Relaxed structures: SiO2

Hydrostatic pressure was applied to SiO2. The atoms and the lattice relaxed at each pressure.

SiO2 (Ima2), at 4 GPa, relaxed in PBEsol (VASP):
{"group": "Ima2", "cell": {"a": 9.526, "b": 8.31, "c": 4.845}, "sites": [["O", "4a", 0, 0, 0.1107], ["O", "4b", 0.25, 0.1102, 0.0355], ["O", "8c", 0.0467, 0.1892, 0.6804], ["Si", "8c", 0.0859, 0.1526, 0.9993]]}

SiO2 (Ima2), at 8 GPa, relaxed in PBEsol (VASP):
{"group": "Ima2", "cell": {"a": 7.104, "b": 8.165, "c": 5.132}, "sites": [["O", "4a", 0, 0, 0.1179], ["O", "4b", 0.25, 0.222, 0.9657], ["O", "8c", 0.0617, 0.6948, 0.2114], ["Si", "8c", 0.0302, 0.1808, 0.9996]]}

SiO2 (Ima2), at 16 GPa, relaxed in PBEsol (VASP):
{"group": "Ima2", "cell": {"a": 6.831, "b": 7.55, "c": 5.061}, "sites": [["O", "4a", 0, 0, 0.1453], ["O", "4b", 0.25, 0.2427, 0.9478], ["O", "8c", 0.07, 0.6751, 0.2075], ["Si", "8c", 0.0261, 0.1881, 0.9987]]}
